Computed properties of In4Ga2AsP2Sb3 (P1)

This crystal was built from In4Ga2P3Sb3 (C2; itself made from InP by substitution) by replacing 33.3% of the P by As in an ordered pattern.

Method
We optimised the atoms and lattice with plane-wave PBEsol in VASP. We then ran rSCAN (VASP) on the result. For comparison we relaxed it with the machine-learned potential PET-MAD-S 1.6.

Computing times, on virtual CPUs of a shared server
Method | k-points | One run
PBEsol (VASP) | 5×5×4 | 3.6 min on 6 CPUs
rSCAN (VASP) | 5×5×4 | 5.8 min on 12 CPUs
HSE06 (VASP) | 3×3×2 | 11 min on 16 CPUs
PET-MAD-S 1.6 | n/a | under 1 s on 1 CPU
One run is the wall time to compute the 12-atom cell from scratch, at fixed geometry with those k-points, plus any analysis of its bands, orbitals and charges, which differs between methods.

The formation energy's elemental references include orthorhombic P.

Properties
Property | Method and value
Band gap (eV) | PBEsol gives 0.00, rSCAN gives 0.38
Formation energy (eV/atom) | PBEsol gives −0.142, PET-MAD-S 1.6 gives −0.282
Volume per atom (Å³) | PBEsol gives 28.11, PET-MAD-S 1.6 gives 28.39
Bulk modulus (GPa) | PET-MAD-S 1.6 gives 53

It has no band gap in PBEsol.

Stability
At 0 K, PET-MAD-S 1.6 finds no imaginary vibration in a supercell of 24 atoms.

Structure
The crystal is triclinic (P1). Its primitive cell in extended XYZ format, in Å:
12
Lattice="9.065 -3.0525 -0.0502 9.069 3.0641 -0.0458 -0.0321 0.0044 6.0824" pbc="T T T"
As 11.928 -1.074 2.864
P 6.183 -1.072 3.117
P 8.999 -1.105 6.028
Ga 7.588 -2.37 4.569
Ga 10.463 -2.4 1.346
In 4.501 0.455 4.303
In 10.522 0.376 4.587
In 7.556 0.359 1.459
In 13.678 0.52 1.696
Sb 9.052 2.184 2.998
Sb 15.1 -0.938 5.893
Sb 3.022 -0.954 0.095